Relaxed structures: KNdW2O8

One point defect at a time was put into KNdW2O8: O vacancy (site 5 of 5); W vacancy (4-fold site). The perfect cell has 24 atoms. Its lattice was held, and the atoms relaxed.

KNdW2O8 (C2/m), spin-polarized, relaxed in PBEsol (our DFT code):
{"group": "C2/m", "cell": {"a": 10.176, "b": 10.689, "c": 7.484, "beta": 126.01}, "sites": [["K", "4i", 0.1897, 0, 0.5256], ["Nd", "4g", 0, 0.1969, 0], ["O", "4i", 0.016, 0.5, 0.3434], ["O", "4i", 0.0745, 0, 0.8958], ["O", "8j", 0.0447, 0.2345, 0.3528], ["O", "8j", 0.168, 0.3711, 0.0621], ["O", "8j", 0.2203, 0.3735, 0.7359], ["W", "4h", 0, 0.3351, 0.5], ["W", "4i", 0.2023, 0.5, 0.9423]]}

KNdW2O8 (C2/m), spin-polarized, relaxed in r2SCAN (VASP):
{"group": "C2/m", "cell": {"a": 10.198, "b": 10.782, "c": 7.508, "beta": 125.88}, "sites": [["K", "4i", 0.1877, 0, 0.5257], ["Nd", "4g", 0, 0.1939, 0], ["O", "4i", 0.0164, 0.5, 0.3425], ["O", "4i", 0.076, 0, 0.8948], ["O", "8j", 0.0463, 0.2347, 0.3551], ["O", "8j", 0.1676, 0.3722, 0.0656], ["O", "8j", 0.2193, 0.3736, 0.7372], ["W", "4h", 0, 0.3349, 0.5], ["W", "4i", 0.1998, 0.5, 0.9437]]}

A neutral W vacancy (4-fold site) in KNdW2O8 (C2/m), 24-atom cell, spin-polarized, relaxed in r2SCAN (VASP):
23
Lattice="5.0988 -5.3911 0.0315 5.0988 5.3911 0.0315 -4.4381 0 6.0553" pbc="T T T"
Nd 5.099 -3.472 0.031
Nd 5.099 3.153 0.031
O 6.46 -1.473 0.314
W 2.902 -0.055 0.455
O 6.532 1.299 0.523
O 8.945 -0.076 0.558
O 1.61 1.361 1.657
O 1.843 -1.507 1.755
O 3.812 0.246 2.038
O 3.947 2.93 2.153
O 2.857 -2.39 2.335
K 6.124 -0.185 2.889
W 2.88 1.795 3.059
K -0.364 -0.185 3.229
O 2.902 -2.39 3.783
O 1.812 2.93 3.966
O 1.947 0.246 4.08
O 3.916 -1.507 4.364
O 4.149 1.361 4.461
O -3.186 -0.076 5.56
O -0.772 1.299 5.596
W 2.857 -0.055 5.663
O -0.7 -1.473 5.804
